Relaxed structures: SrCaFeNbO6

In SrCaFeNbO6, every Sr atom was replaced by Ba or Pb. Each began in the structure of SrCaFeNbO6, and the atoms and the lattice relaxed within its symmetry.

SrCaFeNbO6 (F-43m), spin-polarized, unstable to distortion according to a learned potential, relaxed in PBE (VASP):
{"group": "F-43m", "cell": {"a": 7.857}, "sites": [["Ca", "4d", 0.25, 0.25, 0.75], ["Fe", "4a", 0, 0, 0], ["Nb", "4b", 0, 0, 0.5], ["O", "24f", 0, 0, 0.2479], ["Sr", "4c", 0.25, 0.25, 0.25]]}

BaCaFeNbO6 (F-43m), held on the lattice of SrCaFeNbO6, spin-polarized, relaxed in PBE (VASP):
{"group": "F-43m", "cell": {"a": 7.857}, "sites": [["Ba", "4c", 0.25, 0.25, 0.25], ["Ca", "4d", 0.25, 0.25, 0.75], ["Fe", "4a", 0, 0, 0], ["Nb", "4b", 0, 0, 0.5], ["O", "24f", 0, 0, 0.2481]]}
